Relaxed structures from a DFT study of As on Al's site in Y3Al5O12 (Ia-3d)

They can include metastable forms and reference structures, such as a clean host or a free molecule. Learned potentials proposed many of the starting structures, and made any amorphous part.

A periodic cell (40 Al, 96 O and 24 Y atoms), relaxed in r2SCAN:
160
Lattice="0 0 -12.0104 0 12.0104 0 12.0104 0 0" pbc="T T T"
O 5.4 1.788 -11.641
O 6.611 4.218 -11.642
O 0.605 7.793 -11.642
O 11.405 10.223 -11.642
O 7.793 0.368 -11.406
O 4.217 5.637 -11.406
O 10.222 6.374 -11.405
O 1.788 11.642 -11.406
O 9.613 2.634 -10.795
O 2.397 3.372 -10.795
O 8.403 8.639 -10.795
O 3.607 9.377 -10.796
Y 0 3.002 -10.509
Al 6.005 3.003 -10.509
Al 0 9.008 -10.509
Y 6.005 9.007 -10.509
O 11.642 0.605 -10.223
O 0.368 5.4 -10.223
O 6.374 6.61 -10.223
O 5.637 11.405 -10.223
O 3.371 1.214 -9.613
O 8.64 4.791 -9.612
O 2.634 7.219 -9.612
O 9.376 10.796 -9.613
O 7.22 2.397 -9.377
O 4.79 3.608 -9.377
O 10.796 8.403 -9.376
O 1.215 9.613 -9.377
Y 1.501 0 -9.008
Al 4.505 0 -9.008
Y 7.506 -0.001 -9.009
Al 10.509 0 -9.008
Al 3.003 3.003 -9.008
Al 9.008 3.003 -9.008
Al 1.5 6.005 -9.008
Y 4.504 6.005 -9.007
Al 7.507 6.005 -9.008
Y 10.51 6.006 -9.007
Al 3.003 9.008 -9.008
Al 9.008 9.008 -9.008
O 1.215 2.398 -8.639
O 10.796 3.608 -8.639
O 4.79 8.403 -8.639
O 7.22 9.612 -8.64
O 9.375 1.214 -8.403
O 2.634 4.791 -8.403
O 8.64 7.22 -8.403
O 3.371 10.796 -8.404
O 5.637 0.605 -7.793
O 6.374 5.401 -7.793
O 0.368 6.61 -7.793
O 11.642 11.405 -7.793
Al 0 3.002 -7.507
Y 6.005 3.003 -7.507
Y 0 9.008 -7.506
Al 6.005 9.008 -7.507
O 3.608 2.634 -7.22
O 8.403 3.371 -7.22
O 2.398 8.639 -7.22
O 9.613 9.377 -7.22
O 1.788 0.368 -6.61
O 10.222 5.637 -6.61
O 4.217 6.374 -6.61
O 7.793 11.642 -6.61
O 11.405 1.788 -6.374
O 0.605 4.217 -6.374
O 6.61 7.793 -6.374
O 5.4 10.223 -6.374
Al 0 0 -6.005
Al 6.005 0 -6.005
Al 3.003 1.502 -6.005
Y 9.007 1.502 -6.005
Y 3.003 4.503 -6.005
Al 9.008 4.504 -6.005
Al 0 6.005 -6.005
Al 6.005 6.005 -6.005
Al 3.002 7.507 -6.005
Y 9.008 7.507 -6.005
Y 3.003 10.508 -6.005
Al 9.008 10.509 -6.005
O 6.61 1.788 -5.637
O 5.4 4.217 -5.636
O 11.406 7.793 -5.636
O 0.605 10.223 -5.637
O 4.217 0.369 -5.4
O 7.793 5.636 -5.401
O 1.788 6.373 -5.401
O 10.222 11.642 -5.401
O 2.398 2.634 -4.79
O 9.613 3.371 -4.79
O 3.608 8.639 -4.79
O 8.403 9.377 -4.79
Y 0 3.002 -4.504
Al 6.005 3.002 -4.504
Al 0 9.008 -4.504
Y 6.005 9.007 -4.504
O 0.369 0.605 -4.217
O 11.642 5.4 -4.218
O 5.637 6.61 -4.217
O 6.373 11.406 -4.217
O 8.639 1.214 -3.607
O 3.371 4.791 -3.608
O 9.376 7.22 -3.607
O 2.635 10.796 -3.607
O 4.79 2.398 -3.371
O 7.22 3.607 -3.372
O 1.215 8.402 -3.371
O 10.796 9.613 -3.371
Al 1.502 0 -3.003
Y 4.505 0.001 -3.002
Al 7.506 0 -3.003
Y 10.51 0 -3.002
Al 3.003 3.003 -3.003
Al 9.008 3.003 -3.003
Y 1.501 6.004 -3.003
Al 4.504 6.005 -3.003
Y 7.506 6.005 -3.003
Al 10.51 6.005 -3.003
Al 3.003 9.008 -3.003
Al 9.008 9.008 -3.003
O 10.796 2.398 -2.634
O 1.215 3.607 -2.634
O 7.22 8.403 -2.634
O 4.79 9.613 -2.634
O 2.635 1.214 -2.398
O 9.376 4.791 -2.398
O 3.37 7.22 -2.398
O 8.639 10.796 -2.398
O 6.373 0.605 -1.788
O 5.636 5.4 -1.788
O 11.643 6.61 -1.788
O 0.369 11.406 -1.788
Al 0 3.003 -1.501
Y 6.005 3.003 -1.501
Y 0 9.008 -1.501
Al 6.005 9.008 -1.501
O 8.403 2.634 -1.215
O 3.608 3.372 -1.215
O 9.613 8.639 -1.215
O 2.398 9.377 -1.215
O 10.222 0.369 -0.604
O 1.788 5.637 -0.605
O 7.793 6.373 -0.605
O 4.217 11.642 -0.605
O 0.605 1.788 -0.369
O 11.406 4.217 -0.369
O 5.4 7.793 -0.369
O 6.61 10.223 -0.369
Al 0 0 0
Al 6.005 0 0
Y 3.003 1.502 0
Al 9.008 1.502 0
Al 3.002 4.504 0
Y 9.008 4.503 0
Al 0 6.005 0
Al 6.005 6.005 0
Y 3.002 7.507 0
Al 9.008 7.507 0
Al 3.003 10.509 0
Y 9.008 10.508 0

A periodic cell (39 Al, 1 As, 96 O and 24 Y atoms), relaxed in r2SCAN:
160
Lattice="0 0 -12.0104 0 12.0104 0 12.0104 0 0" pbc="T T T"
Y 3.053 1.518 -11.98
Y 9.009 4.512 -12.007
Al 3.068 10.495 -12.006
O 5.403 1.795 -11.638
O 6.606 4.223 -11.639
O 0.631 7.764 -11.643
O 11.283 10.063 -11.646
O 7.765 0.366 -11.381
O 4.219 5.641 -11.409
O 10.226 6.39 -11.4
O 1.94 11.646 -11.291
O 9.602 2.621 -10.805
O 2.431 3.391 -10.771
O 8.4 8.64 -10.793
O 3.636 9.351 -10.794
Y 0.029 3.049 -10.492
Al 6.006 3.013 -10.505
Al 12.004 8.941 -10.495
Y 6.006 8.997 -10.505
O 0.373 5.402 -10.216
O 6.374 6.612 -10.222
O 5.62 11.4 -10.226
O 11.645 0.731 -10.062
O 3.391 1.24 -9.579
O 8.639 4.789 -9.615
O 2.633 7.221 -9.61
O 9.391 10.806 -9.603
O 7.22 2.401 -9.378
O 4.802 3.625 -9.368
O 1.205 9.603 -9.391
O 10.793 8.373 -9.349
Y 1.516 0.032 -8.959
Al 4.504 0 -9.001
Al 3.021 3.022 -8.99
Al 9.006 3.001 -9.009
Al 1.506 6.007 -8.998
Y 4.506 6.012 -9.002
Al 7.505 6.003 -9.008
Y 10.505 6.006 -8.996
Al 3.001 9.008 -9.01
Al 9.01 9.01 -9.007
Y 7.498 12.006 -9.011
Al 10.495 0.007 -8.941
O 1.242 2.434 -8.618
O 10.793 3.611 -8.639
O 4.791 8.403 -8.633
O 7.222 9.616 -8.639
O 9.348 1.218 -8.373
O 2.644 4.804 -8.386
O 8.632 7.219 -8.401
O 3.37 10.794 -8.401
O 5.641 0.602 -7.791
O 6.376 5.402 -7.791
O 0.372 6.607 -7.788
O 11.644 11.38 -7.765
Al -0.001 3.009 -7.506
Y 6.01 3.009 -7.504
Y 0.003 9.011 -7.498
Al 6.009 9.009 -7.506
O 3.626 2.643 -7.208
O 8.4 3.379 -7.219
O 2.394 8.64 -7.222
O 9.609 9.379 -7.221
O 1.794 0.374 -6.608
O 10.222 5.636 -6.611
O 4.219 6.378 -6.609
O 7.788 11.639 -6.606
O 11.4 1.785 -6.39
O 0.601 4.22 -6.37
O 6.608 7.792 -6.377
O 5.399 10.223 -6.375
Al 0 0 -6.005
Al 6.005 0.001 -6.005
Al 3.012 1.507 -6.004
Y 8.997 1.507 -6.005
Y 3.008 4.507 -6.001
Al 9.007 4.506 -6.002
Al 0 6.006 -6.005
Al 6.005 6.006 -6.005
Al 3.002 7.507 -6.009
Y 9.002 7.506 -6.011
Y 3.013 10.505 -6.006
Al 8.998 10.505 -6.006
O 6.611 1.79 -5.636
O 5.401 4.221 -5.634
O 11.409 7.792 -5.64
O 0.611 10.227 -5.62
O 4.222 0.372 -5.404
O 7.79 5.635 -5.402
O 1.788 6.376 -5.4
O 10.216 11.638 -5.402
O 2.4 2.633 -4.79
O 9.615 3.373 -4.789
O 3.608 8.633 -4.792
O 8.386 9.368 -4.803
Al 6.002 3.004 -4.505
Y 12.006 3 -4.513
Al 0 9.002 -4.504
Y 5.999 9.004 -4.506
O 0.366 0.63 -4.245
O 11.639 5.404 -4.222
O 5.633 6.609 -4.22
O 6.369 11.41 -4.22
O 8.639 1.218 -3.61
O 3.377 4.792 -3.609
O 9.367 7.208 -3.625
O 2.66 10.795 -3.636
O 4.788 2.396 -3.372
O 7.219 3.61 -3.379
O 1.216 8.401 -3.371
O 10.771 9.58 -3.39
Al 1.516 12.007 -3.068
Y 4.513 0.004 -3
Al 7.506 0.001 -3.009
Al 3.001 3.002 -3.004
Al 9.008 3.004 -3.001
Y 1.505 6.005 -3.014
Al 4.504 6.009 -3.003
Y 7.504 6 -3.008
Al 10.504 6.005 -3.013
Al 3.003 9.01 -3.001
Al 8.989 8.99 -3.021
Y 10.493 11.981 -3.049
O 1.217 3.636 -2.66
O 10.803 2.409 -2.621
O 7.207 8.386 -2.644
O 4.789 9.61 -2.632
O 2.621 1.207 -2.407
O 9.378 4.791 -2.401
O 3.37 7.222 -2.395
O 8.618 10.77 -2.433
O 0.368 11.292 -1.936
O 6.39 0.612 -1.785
O 5.635 5.4 -1.789
O 11.637 6.608 -1.794
Y 6.005 3.014 -1.506
Al 0.004 3.068 -1.517
Al 6.004 8.998 -1.506
Y 11.978 8.959 -1.514
O 8.372 2.662 -1.217
O 3.611 3.372 -1.217
O 9.576 8.618 -1.242
O 2.407 9.39 -1.206
O 10.066 0.369 -0.728
O 1.784 5.62 -0.611
O 7.79 6.37 -0.601
O 4.246 11.645 -0.629
O 0.72 1.936 -0.369
O 11.381 4.244 -0.365
O 5.404 7.789 -0.371
O 6.608 10.216 -0.373
As 0.003 0.003 -0.004
Al 6.006 0 0
Al 8.941 1.517 -0.006
Al 3.009 4.505 -0.001
Al 0 6.005 0.001
Al 6.005 6.006 0
Y 3 7.498 -0.003
Al 9.001 7.506 0.001
Y 8.963 10.493 -0.031

A periodic cell (39 Al, 1 As, 96 O and 24 Y atoms, charge +1, atomic moments summing to 0.9 μB), relaxed in r2SCAN:
160
Lattice="0 0 -12.0104 0 12.0104 0 12.0104 0 0" pbc="T T T"
Y 3.071 1.527 -11.992
Al 8.97 1.518 -11.996
Al 3.003 4.512 -12.009
Y 9.002 4.51 -12.008
O 5.405 1.792 -11.639
O 6.613 4.219 -11.641
O 0.609 7.783 -11.644
O 11.373 10.173 -11.648
O 7.783 0.366 -11.402
O 4.218 5.638 -11.403
O 10.227 6.375 -11.405
O 1.838 11.648 -11.374
O 9.626 2.626 -10.796
O 2.401 3.38 -10.789
O 8.4 8.635 -10.8
O 3.615 9.373 -10.796
Al 6.011 3.011 -10.505
Y 0.018 3.072 -10.483
Al 0.014 8.97 -10.492
Y 6.002 8.996 -10.504
O 11.648 0.637 -10.172
O 0.371 5.406 -10.218
O 6.375 6.61 -10.223
O 5.635 11.404 -10.227
O 3.379 1.221 -9.609
O 8.643 4.788 -9.615
O 2.631 7.226 -9.614
O 9.384 10.796 -9.626
O 7.226 2.397 -9.38
O 4.794 3.611 -9.375
O 10.796 8.396 -9.373
O 1.214 9.626 -9.384
Al 4.512 0.001 -9.008
Al 3.012 3.012 -8.998
Al 9.008 3.004 -9.006
Al 1.505 6.011 -9
Y 4.507 6.008 -9.002
Al 7.507 6.002 -9.008
Y 10.504 6.009 -8.995
Al 3.005 9.008 -9.006
Al 9.006 9.006 -9.008
Y 7.5 12.008 -9.002
Al 10.492 11.996 -8.97
Y 1.527 0.018 -8.939
O 1.221 2.402 -8.631
O 10.8 3.61 -8.635
O 4.79 8.407 -8.638
O 7.223 9.615 -8.642
O 9.373 1.214 -8.396
O 2.635 4.794 -8.4
O 8.638 7.22 -8.406
O 3.375 10.8 -8.4
O 5.638 0.607 -7.792
O 6.376 5.399 -7.792
O 0.369 6.613 -7.791
O 11.644 11.401 -7.783
Al 0.001 3.003 -7.499
Y 6.008 3.008 -7.503
Y 0.002 9.002 -7.5
Al 6.009 9.009 -7.507
O 3.61 2.635 -7.217
O 8.406 3.372 -7.22
O 2.395 8.643 -7.223
O 9.614 9.38 -7.226
O 1.792 0.371 -6.605
O 10.223 5.635 -6.609
O 4.218 6.377 -6.611
O 7.791 11.641 -6.613
O 11.405 1.783 -6.375
O 0.607 4.218 -6.372
O 6.612 7.793 -6.376
O 5.401 10.223 -6.375
Al 0 0 -6.005
Al 6.005 0 -6.005
Al 3.01 1.506 -5.999
Y 8.996 1.506 -6.008
Y 3.008 4.507 -6.002
Al 9.008 4.503 -6.001
Al 0 6.005 -6.005
Al 6.005 6.005 -6.005
Al 3.002 7.507 -6.009
Y 9.002 7.503 -6.008
Y 3.014 10.504 -6.002
Al 9 10.505 -6.011
O 6.609 1.788 -5.635
O 5.398 4.218 -5.634
O 11.403 7.792 -5.638
O 0.606 10.227 -5.635
O 4.219 0.369 -5.397
O 7.792 5.633 -5.399
O 1.787 6.375 -5.401
O 10.218 11.639 -5.405
O 2.396 2.63 -4.784
O 9.615 3.368 -4.788
O 3.604 8.638 -4.79
O 8.4 9.375 -4.794
Al 6.001 3.002 -4.503
Y 12.008 3.008 -4.51
Y 6.002 9.002 -4.507
Al 12.009 9.008 -4.511
O 0.366 0.609 -4.227
O 11.641 5.397 -4.219
O 5.634 6.612 -4.218
O 6.372 11.404 -4.218
O 8.635 1.21 -3.61
O 3.372 4.79 -3.604
O 9.375 7.216 -3.611
O 2.637 10.796 -3.615
O 4.787 2.396 -3.368
O 7.22 3.604 -3.373
O 1.21 8.4 -3.375
O 10.789 9.609 -3.38
Y 10.483 11.993 -3.072
Al 1.518 0.014 -3.04
Y 4.51 0.003 -3.008
Al 7.498 -0.001 -3.003
Al 3.004 3.005 -3.002
Al 9.006 3.002 -3.004
Y 1.506 6.001 -3.015
Al 4.503 6.009 -3.002
Y 7.503 6.002 -3.008
Al 10.505 5.999 -3.01
Al 3.002 9.006 -3.005
Al 8.998 8.998 -3.012
O 10.796 2.385 -2.626
O 1.214 3.615 -2.637
O 7.217 8.4 -2.635
O 4.784 9.614 -2.63
O 2.626 1.214 -2.384
O 9.379 4.785 -2.397
O 3.367 7.223 -2.396
O 8.631 10.789 -2.401
O 6.375 0.606 -1.784
O 5.635 5.401 -1.788
O 11.639 6.605 -1.792
O 0.362 11.373 -1.838
Y 6.008 3.015 -1.506
Al 11.997 3.04 -1.518
Y 11.992 8.938 -1.527
Al 5.999 9 -1.505
O 8.395 2.637 -1.214
O 3.61 3.375 -1.211
O 9.609 8.631 -1.221
O 2.384 9.384 -1.214
O 10.172 0.363 -0.637
O 1.784 5.635 -0.606
O 7.792 6.372 -0.607
O 4.227 11.644 -0.609
O 0.637 1.838 -0.363
O 11.401 4.227 -0.366
O 5.397 7.791 -0.369
O 6.605 10.218 -0.371
As 0 0 0
Al 6.005 0 0
Al 0 6.005 0
Al 6.005 6.005 0
Y 3.008 7.5 -0.002
Al 9.007 7.499 -0.001
Al 3.04 10.492 -0.014
Y 8.939 10.483 -0.018

A periodic cell (20 Al, 48 O and 12 Y atoms), relaxed in HSE06:
80
Lattice="6.0052 6.0052 -6.0052 6.0052 6.0052 6.0052 6.0052 -6.0052 -6.0052" pbc="T T T"
O 11.646 0.603 -10.219
Al 10.509 0 -9.008
O 13.221 2.399 -8.644
O 9.373 1.211 -8.405
Al 12.01 3.003 -7.507
O 8.405 3.367 -7.216
O 7.797 -0.365 -6.609
O 6.608 -4.213 -6.37
O 11.407 1.792 -6.37
O 12.614 4.213 -6.37
Al 9.008 -1.501 -6.005
Al 6.005 0 -6.005
Y 9.008 1.5 -6.005
Al 9.008 4.504 -6.005
Y 15.013 4.505 -6.005
O 6.609 1.792 -5.641
O 10.219 -0.365 -5.402
O 7.797 5.64 -5.402
O 13.802 6.37 -5.402
O 8.405 -2.638 -4.794
O 14.41 2.638 -4.794
O 9.611 3.367 -4.794
Y 6.005 -3.003 -4.504
Al 6.005 3.003 -4.504
Y 12.01 3.002 -4.504
O 6.37 -0.603 -4.213
O 12.375 0.603 -4.213
O 11.646 5.403 -4.214
O 8.643 1.211 -3.606
O 15.378 4.794 -3.606
O 9.372 7.216 -3.606
O 4.794 2.399 -3.367
O 7.216 3.606 -3.367
O 13.221 8.405 -3.367
Al 3.003 -3.003 -3.003
Y 4.503 0 -3.003
Al 7.507 0 -3.002
Y 10.508 0 -3.003
Al 3.003 3.003 -3.003
Al 9.008 3.003 -3.003
Y 7.508 6.005 -3.002
Al 10.509 6.005 -3.003
Y 13.513 6.005 -3.003
O 4.795 -2.399 -2.638
O 10.8 2.399 -2.638
O 13.221 3.606 -2.638
O 8.643 -1.211 -2.399
O 2.638 1.211 -2.399
O 9.373 4.794 -2.399
O 6.37 0.603 -1.792
O 5.641 5.402 -1.792
O 11.646 6.608 -1.792
Y 6.005 3.003 -1.501
Al 12.01 3.003 -1.501
Y 12.01 9.008 -1.501
O 8.405 2.638 -1.211
O 3.606 3.367 -1.211
O 9.611 8.643 -1.211
O 4.214 -0.365 -0.603
O 10.219 0.365 -0.603
O 7.797 6.37 -0.603
O 11.407 4.213 -0.364
Al 0 0 0
Al 6.005 0 0
Y 3.003 1.5 0
Al 9.008 1.501 0
Y 9.008 4.505 0
Al 6.005 6.005 0
Al 9.008 7.506 0
O 5.402 1.792 0.364
O 6.608 4.213 0.365
O 11.407 10.219 0.365
O 10.219 6.37 0.603
O 9.611 2.638 1.211
Al 6.005 3.003 1.501
O 8.643 4.794 2.4
O 4.794 3.606 2.638
Al 3.003 3.003 3.003
Al 7.506 6.005 3.003
O 6.369 5.402 4.213

A periodic cell (19 Al, 1 As, 48 O and 12 Y atoms, charge +2), relaxed in HSE06:
80
Lattice="6.0052 6.0052 -6.0052 6.0052 6.0052 6.0052 6.0052 -6.0052 -6.0052" pbc="T T T"
O 11.668 0.53 -10.29
Al 10.494 -0.032 -9.011
O 13.214 2.387 -8.643
O 9.395 1.21 -8.428
Al 12.004 2.993 -7.496
O 8.376 3.363 -7.23
O 7.795 -0.347 -6.615
O 6.537 -4.283 -6.352
O 11.403 1.79 -6.353
O 12.616 4.213 -6.372
Al 8.999 -1.489 -6.015
Al 6.006 0.001 -6.007
Y 9.011 1.503 -6.016
Al 9.008 4.487 -6.038
Y 14.923 4.469 -6.018
O 6.585 1.806 -5.645
O 7.728 5.66 -5.476
O 10.219 -0.365 -5.402
O 13.817 6.368 -5.428
O 8.393 -2.634 -4.804
O 14.399 2.626 -4.796
O 9.591 3.386 -4.798
Y 6.018 -2.911 -4.474
Al 6.038 3.004 -4.488
Y 12.003 3.006 -4.501
O 6.372 -0.604 -4.214
O 12.374 0.579 -4.201
O 11.665 5.398 -4.218
O 8.633 1.211 -3.62
O 15.375 4.782 -3.637
O 9.377 7.209 -3.621
O 4.797 2.421 -3.388
O 7.231 3.637 -3.366
O 13.223 8.392 -3.382
Y 10.477 -0.011 -3.096
Al 3.004 -3.002 -3.004
Y 4.5 0.009 -3.008
Al 7.496 0.009 -2.994
Al 3.004 3.003 -3.004
Al 9.01 3.003 -3.004
Al 10.521 5.997 -3.015
Y 13.516 5.997 -3.001
Y 7.544 6.017 -2.913
O 4.797 -2.387 -2.627
O 10.789 2.369 -2.643
O 13.221 3.585 -2.619
O 8.641 -1.203 -2.388
O 2.643 1.224 -2.37
O 9.386 4.795 -2.388
O 6.353 0.608 -1.791
O 5.645 5.427 -1.807
O 11.645 6.61 -1.795
Y 6.017 3.002 -1.509
Al 11.98 3.001 -1.519
Y 12 8.916 -1.539
O 8.428 2.618 -1.211
O 3.62 3.379 -1.212
O 9.625 8.641 -1.205
O 4.202 -0.362 -0.581
O 7.8 6.371 -0.606
O 10.29 0.344 -0.532
O 11.432 4.201 -0.364
As 0.002 0 -0.002
Al 6.006 0.001 -0.001
Y 3.093 1.534 0.011
Al 9.011 1.518 0.03
Y 9.008 4.501 0.007
Al 6.007 6.005 -0.001
Al 9.019 7.496 0.007
O 6.615 4.215 0.345
O 11.481 10.288 0.342
O 5.402 1.795 0.362
O 10.222 6.353 0.606
O 9.643 2.641 1.222
Al 6.015 3.013 1.489
O 8.624 4.795 2.419
O 4.803 3.62 2.633
Al 3.004 3.003 3.001
Al 7.525 6.037 3.002
O 6.351 5.474 4.281

A periodic cell (19 Al, 1 As, 48 O and 12 Y atoms, charge +1, net moment 1 μB), relaxed in HSE06:
80
Lattice="6.0052 6.0052 -6.0052 6.0052 6.0052 6.0052 6.0052 -6.0052 -6.0052" pbc="T T T"
O 11.655 0.63 -10.182
Al 10.497 -0.01 -8.975
O 13.226 2.399 -8.642
O 9.369 1.212 -8.398
Al 12.009 2.996 -7.508
O 8.398 3.375 -7.218
O 7.793 -0.368 -6.612
O 6.636 -4.175 -6.366
O 11.407 1.788 -6.374
O 12.614 4.209 -6.372
Al 9.002 -1.5 -6.01
Al 6.006 0 -6.007
Y 9.003 1.499 -6.014
Al 9.044 4.489 -6.017
Y 14.951 4.482 -6.022
O 6.613 1.782 -5.645
O 10.216 -0.365 -5.404
O 7.836 5.647 -5.378
O 13.794 6.367 -5.4
O 8.405 -2.633 -4.793
O 14.406 2.634 -4.795
O 9.621 3.361 -4.796
Y 6.021 -2.938 -4.486
Al 6.016 2.968 -4.491
Y 12.005 2.997 -4.502
O 6.371 -0.601 -4.21
O 12.375 0.607 -4.225
O 11.643 5.401 -4.22
O 8.639 1.212 -3.613
O 15.388 4.795 -3.616
O 9.377 7.22 -3.609
O 4.795 2.391 -3.363
O 7.217 3.614 -3.378
O 13.224 8.399 -3.375
Y 10.489 -0.014 -3.068
Al 3.004 -3.002 -3.005
Y 4.502 0.009 -2.998
Al 7.507 0.003 -2.998
Al 3.004 3.003 -3.004
Al 9.009 3.003 -3.004
Al 10.51 6.002 -3.011
Y 13.511 5.999 -3.009
Y 7.533 6.019 -2.94
O 4.796 -2.394 -2.636
O 10.8 2.39 -2.63
O 13.223 3.616 -2.644
O 8.641 -1.214 -2.4
O 2.63 1.212 -2.393
O 9.379 4.793 -2.396
O 6.374 0.604 -1.788
O 5.645 5.4 -1.784
O 11.645 6.608 -1.798
Y 6.012 3.009 -1.502
Al 12.002 3.038 -1.517
Y 11.997 8.943 -1.527
O 8.397 2.643 -1.213
O 3.612 3.373 -1.214
O 9.612 8.64 -1.216
O 4.224 -0.363 -0.608
O 10.182 0.359 -0.631
O 7.802 6.372 -0.604
O 11.405 4.223 -0.364
As 0.002 0 -0.002
Al 6.006 0 -0.001
Y 3.069 1.525 0.012
Al 8.975 1.516 0.008
Y 9.016 4.506 0.004
Al 6.007 6.005 -0.001
Al 9.017 7.507 0.001
O 5.404 1.796 0.364
O 6.613 4.218 0.366
O 11.383 10.181 0.356
O 10.225 6.374 0.604
O 9.621 2.63 1.209
Al 6.009 3.01 1.499
O 8.65 4.793 2.388
O 4.792 3.607 2.633
Al 3.004 3.003 3
Al 7.523 6.016 2.966
O 6.366 5.375 4.173

A periodic cell (19 Al, 1 As, 48 O and 12 Y atoms), relaxed in HSE06:
80
Lattice="6.0052 6.0052 -6.0052 6.0052 6.0052 6.0052 6.0052 -6.0052 -6.0052" pbc="T T T"
O 11.643 0.726 -10.078
Al 10.495 0.014 -8.949
O 13.234 2.422 -8.639
O 9.341 1.218 -8.379
Al 12.006 3.003 -7.519
O 8.41 3.392 -7.215
O 7.784 -0.382 -6.618
O 6.713 -4.075 -6.384
O 11.402 1.787 -6.397
O 12.608 4.212 -6.378
Al 9.001 -1.502 -6.015
Al 12.008 0.004 -6.012
Y 8.988 1.503 -6.02
Al 9.071 4.495 -6.006
Y 14.97 4.497 -6.039
O 6.634 1.766 -5.65
O 10.21 -0.359 -5.413
O 13.773 6.373 -5.383
O 7.935 5.644 -5.304
O 8.419 -2.624 -4.789
O 14.409 2.643 -4.799
O 9.641 3.344 -4.801
Y 6.028 -2.96 -4.499
Al 5.993 2.94 -4.499
Y 12.004 2.994 -4.516
O 6.366 -0.595 -4.215
O 12.371 0.635 -4.247
O 11.623 5.405 -4.233
O 8.64 1.219 -3.615
O 15.396 4.809 -3.602
O 9.381 7.235 -3.599
O 7.203 3.602 -3.397
O 13.222 8.409 -3.377
O 4.79 2.368 -3.345
Y 10.492 -0.02 -3.052
Al 9.006 -2.998 -3.012
Y 4.503 0.009 -2.995
Al 7.509 0.006 -3.007
Al 9.004 3.008 -3.012
Al 15.011 3.008 -3.01
Y 7.517 6.038 -2.968
Al 10.502 6.007 -3.016
Y 13.505 6.005 -3.026
O 13.222 3.644 -2.673
O 4.79 -2.395 -2.647
O 10.806 2.413 -2.628
O 8.63 -1.222 -2.426
O 2.616 1.207 -2.415
O 9.37 4.797 -2.407
O 6.388 0.608 -1.789
O 5.64 5.38 -1.771
O 11.642 6.607 -1.805
Y 6.01 3.024 -1.506
Al 12.015 3.072 -1.524
Y 11.982 8.966 -1.523
O 8.368 2.672 -1.222
O 3.604 3.372 -1.221
O 9.59 8.635 -1.236
O 10.072 0.374 -0.728
O 4.239 -0.359 -0.638
O 7.8 6.375 -0.607
O 11.379 4.243 -0.37
Al 6.004 0.005 -0.008
As 12.012 0.008 -0.012
Y 3.046 1.518 0.018
Al 8.939 1.519 -0.018
Y 9.019 4.512 -0.003
Al 12.008 6.008 -0.008
Al 9.011 7.516 -0.006
O 5.404 1.803 0.355
O 6.608 4.228 0.377
O 11.289 10.072 0.356
O 10.227 6.394 0.597
O 9.599 2.623 1.192
Al 6.005 3.012 1.498
O 8.668 4.796 2.358
O 4.778 3.595 2.619
Al 7.518 6.003 2.93
Al 9.005 3.007 2.994
O 6.37 5.301 4.069

A periodic cell (20 Al, 48 O and 12 Y atoms), relaxed in DD-RSH-CAM:
80
Lattice="6.0052 6.0052 -6.0052 6.0052 6.0052 6.0052 6.0052 -6.0052 -6.0052" pbc="T T T"
O 11.648 0.588 -10.216
Al 10.509 0 -9.008
O 13.219 2.414 -8.645
O 9.372 1.209 -8.42
Al 12.011 3.003 -7.507
O 8.42 3.365 -7.214
O 7.799 -0.364 -6.593
O 6.593 -4.211 -6.368
O 11.423 1.794 -6.369
O 12.599 4.211 -6.368
Al 9.008 -1.501 -6.005
Al 6.005 0 -6.005
Y 9.008 1.5 -6.005
Al 9.008 4.504 -6.005
Y 15.013 4.505 -6.005
O 6.593 1.794 -5.642
O 10.217 -0.364 -5.417
O 7.798 5.642 -5.417
O 13.804 6.369 -5.417
O 8.421 -2.64 -4.797
O 14.425 2.64 -4.797
O 9.595 3.366 -4.797
Y 6.005 -3.002 -4.504
Al 6.005 3.003 -4.504
Y 12.01 3.002 -4.504
O 6.369 -0.587 -4.211
O 12.373 0.588 -4.211
O 11.647 5.418 -4.211
O 8.644 1.209 -3.591
O 15.377 4.796 -3.591
O 9.371 7.214 -3.591
O 4.797 2.415 -3.366
O 7.214 3.59 -3.366
O 13.219 8.42 -3.366
Al 3.003 -3.003 -3.003
Y 4.502 0 -3.003
Al 7.507 0 -3.003
Y 10.508 0 -3.003
Al 3.003 3.003 -3.003
Al 9.008 3.003 -3.003
Y 7.508 6.005 -3.002
Al 10.509 6.005 -3.003
Y 13.513 6.005 -3.003
O 4.797 -2.415 -2.639
O 10.802 2.415 -2.639
O 13.219 3.591 -2.64
O 8.645 -1.209 -2.414
O 2.639 1.209 -2.415
O 9.371 4.796 -2.414
O 6.368 0.587 -1.794
O 5.643 5.417 -1.794
O 11.647 6.592 -1.794
Y 6.005 3.003 -1.501
Al 12.011 3.003 -1.501
Y 12.01 9.008 -1.502
O 8.42 2.64 -1.208
O 3.59 3.365 -1.209
O 9.595 8.645 -1.209
O 4.212 -0.364 -0.588
O 10.217 0.364 -0.588
O 7.798 6.369 -0.588
O 11.422 4.211 -0.363
Al 0 0 0
Al 6.005 0 0
Y 3.003 1.5 0
Al 9.008 1.501 0
Y 9.008 4.506 0
Al 6.005 6.005 0
Al 9.008 7.506 0
O 5.417 1.794 0.363
O 6.593 4.211 0.363
O 11.423 10.216 0.363
O 10.217 6.369 0.588
O 9.596 2.64 1.209
Al 6.005 3.002 1.501
O 8.644 4.796 2.415
O 4.796 3.591 2.64
Al 3.003 3.003 3.003
Al 7.506 6.005 3.003
O 6.368 5.417 4.211
